Al2SbCl (P-6m2)

This crystal was built from In2SbCl (P-6m2; itself made from InSe by substitution) by replacing In by Al.

The geometry is from rev-vdW-DF2 (VASP, 450 eV cutoff) under symmetry constraints.

Computing times, on virtual CPUs of a shared server
Method | k-points | One run
rev-vdW-DF2 (VASP) | 13×13×2 | 3.1 min on 1 CPU
One run is the wall time to compute the 8-atom cell from scratch, at fixed geometry with those k-points, plus any analysis of its bands, orbitals and charges, which differs between methods.

A machine-learned potential finds that this structure, once disturbed, distorts and gains at least 232 meV per atom. The density of states is a broadened average over interpolated bands, and can be 20% or more from the value at the Fermi level itself.

Hexagonal, P-6m2 (No. 187), with a = 3.510 Å, c = 20.000 Å
Cl 2i (2/3, 1/3, 0.3197)
Al 2i (2/3, 1/3, 0.0637), 2g (0, 0, 0.4036)
Sb 2g (0, 0, 0.1567)

Property | rev-vdW-DF2
Formation energy (eV/atom) | −0.143
Volume per atom (Å³) | 26.68
Density of states at E_F (states/eV per atom) | 0.27

It has no band gap in rev-vdW-DF2, and the states at the Fermi level are mainly Sb p and Al p. Local-orbital LDA in the program CP2K disagrees on the volume per atom, giving 22.91 Å³.